Relaxed structures: Ta5GaB2

In Ta5GaB2, one B atom in 8 was replaced by C or N. All runs used one cell of 32 atoms, in which the atoms and the lattice relaxed.

Ta5GaB2 (Fmmm), relaxed in r2SCAN:
{"group": "Fmmm", "cell": {"a": 8.849, "b": 8.852, "c": 11.653}, "sites": [["B", "8g", 0.12, 0, 0.5], ["B", "8h", 0, 0.1198, 0], ["Ga", "8f", 0.25, 0.25, 0.25], ["Ta", "8e", 0.25, 0.25, 0], ["Ta", "16m", 0, 0.1676, 0.3644], ["Ta", "16n", 0.1674, 0, 0.1357]]}

Ta5GaB2 (Fmmm), relaxed in PBEsol:
{"group": "Fmmm", "cell": {"a": 8.804, "b": 8.81, "c": 11.599}, "sites": [["B", "8g", 0.1199, 0, 0.5], ["B", "8h", 0, 0.1198, 0], ["Ga", "8f", 0.25, 0.25, 0.25], ["Ta", "8e", 0.25, 0.25, 0], ["Ta", "16m", 0, 0.1675, 0.3643], ["Ta", "16n", 0.1673, 0, 0.1358]]}

Ta5GaB2 (Fmmm), relaxed in r2SCAN+D3(BJ):
{"group": "Fmmm", "cell": {"a": 8.814, "b": 8.817, "c": 11.602}, "sites": [["B", "8g", 0.1198, 0, 0.5], ["B", "8h", 0, 0.1196, 0], ["Ga", "8f", 0.25, 0.25, 0.25], ["Ta", "8e", 0.25, 0.25, 0], ["Ta", "16m", 0, 0.1676, 0.3642], ["Ta", "16n", 0.1674, 0, 0.136]]}

C substituting for B in Ta5GaB2 (Fmmm), 1 in 8, relaxed in r2SCAN:
{"group": "Cmm2", "cell": {"a": 8.831, "b": 11.605, "c": 8.861}, "sites": [["B", "2a", 0, 0, 0.1295], ["B", "2a", 0, 0, 0.3701], ["B", "2b", 0, 0.5, 0.6109], ["B", "4d", 0.1205, 0.5, 0.2498], ["B", "4d", 0.1216, 0, 0.75], ["C", "2b", 0, 0.5, 0.8887], ["Ga", "4c", 0.25, 0.25, 0.5021], ["Ga", "4c", 0.25, 0.25, 0.9991], ["Ta", "4d", 0.2497, 0.5, 0.0001], ["Ta", "4d", 0.2499, 0, 0.4999], ["Ta", "4e", 0, 0.1361, 0.5836], ["Ta", "4e", 0, 0.1363, 0.917], ["Ta", "4e", 0, 0.3625, 0.4145], ["Ta", "4e", 0, 0.3643, 0.0824], ["Ta", "8f", 0.1628, 0.3663, 0.7512], ["Ta", "8f", 0.1671, 0.1366, 0.2497]]}

C substituting for B in Ta5GaB2 (Fmmm), 1 in 8, relaxed in PBEsol:
{"group": "Cmm2", "cell": {"a": 8.791, "b": 11.547, "c": 8.818}, "sites": [["B", "2a", 0, 0, 0.1289], ["B", "2a", 0, 0, 0.3706], ["B", "2b", 0, 0.5, 0.6115], ["B", "4d", 0.1206, 0.5, 0.2498], ["B", "4d", 0.1217, 0, 0.75], ["C", "2b", 0, 0.5, 0.8876], ["Ga", "4c", 0.25, 0.25, 0.5023], ["Ga", "4c", 0.25, 0.25, 0.9992], ["Ta", "4d", 0.2497, 0.5, 0.0001], ["Ta", "4d", 0.2499, 0, 0.4999], ["Ta", "4e", 0, 0.1362, 0.5839], ["Ta", "4e", 0, 0.1363, 0.9167], ["Ta", "4e", 0, 0.3625, 0.4142], ["Ta", "4e", 0, 0.3644, 0.0822], ["Ta", "8f", 0.1625, 0.3664, 0.7513], ["Ta", "8f", 0.1669, 0.1365, 0.2498]]}

N substituting for B in Ta5GaB2 (Fmmm), 1 in 8, relaxed in r2SCAN:
{"group": "Cmm2", "cell": {"a": 8.821, "b": 11.554, "c": 8.891}, "sites": [["B", "2a", 0, 0, 0.1266], ["B", "2a", 0, 0, 0.3727], ["B", "2b", 0, 0.5, 0.6047], ["B", "4d", 0.1202, 0.5, 0.2496], ["B", "4d", 0.1213, 0, 0.7501], ["Ga", "4c", 0.25, 0.25, 0.5022], ["Ga", "4c", 0.25, 0.25, 0.9993], ["N", "2b", 0, 0.5, 0.9004], ["Ta", "4d", 0.2497, 0, 0.4997], ["Ta", "4d", 0.2499, 0.5, 0.0003], ["Ta", "4e", 0, 0.1366, 0.5845], ["Ta", "4e", 0, 0.137, 0.9166], ["Ta", "4e", 0, 0.3619, 0.4124], ["Ta", "4e", 0, 0.3636, 0.0841], ["Ta", "8f", 0.1614, 0.3661, 0.7505], ["Ta", "8f", 0.1662, 0.1368, 0.249]]}

N substituting for B in Ta5GaB2 (Fmmm), 1 in 8, relaxed in PBEsol:
{"group": "Cmm2", "cell": {"a": 8.783, "b": 11.493, "c": 8.848}, "sites": [["B", "2a", 0, 0, 0.1257], ["B", "2a", 0, 0, 0.3736], ["B", "2b", 0, 0.5, 0.6053], ["B", "4d", 0.1208, 0.5, 0.2496], ["B", "4d", 0.1214, 0, 0.7501], ["Ga", "4c", 0.25, 0.25, 0.5024], ["Ga", "4c", 0.25, 0.25, 0.9993], ["N", "2b", 0, 0.5, 0.8985], ["Ta", "4d", 0.2497, 0, 0.4997], ["Ta", "4d", 0.2499, 0.5, 0.0003], ["Ta", "4e", 0, 0.1366, 0.5847], ["Ta", "4e", 0, 0.137, 0.9163], ["Ta", "4e", 0, 0.3619, 0.4122], ["Ta", "4e", 0, 0.3638, 0.0839], ["Ta", "8f", 0.1611, 0.3662, 0.7508], ["Ta", "8f", 0.1659, 0.1367, 0.2492]]}

N substituting for B in Ta5GaB2 (Fmmm), 1 in 8, relaxed in r2SCAN+D3(BJ):
{"group": "Cmm2", "cell": {"a": 8.787, "b": 11.504, "c": 8.854}, "sites": [["B", "2a", 0, 0, 0.127], ["B", "2a", 0, 0, 0.3723], ["B", "2b", 0, 0.5, 0.6048], ["B", "4d", 0.1202, 0.5, 0.2497], ["B", "4d", 0.1212, 0, 0.7501], ["Ga", "4c", 0.25, 0.25, 0.5023], ["Ga", "4c", 0.25, 0.25, 0.9992], ["N", "2b", 0, 0.5, 0.8993], ["Ta", "4d", 0.2497, 0, 0.4997], ["Ta", "4d", 0.2499, 0.5, 0.0003], ["Ta", "4e", 0, 0.1369, 0.5846], ["Ta", "4e", 0, 0.1372, 0.9166], ["Ta", "4e", 0, 0.3616, 0.4124], ["Ta", "4e", 0, 0.3633, 0.0841], ["Ta", "8f", 0.1614, 0.3659, 0.7506], ["Ta", "8f", 0.1662, 0.137, 0.2491]]}
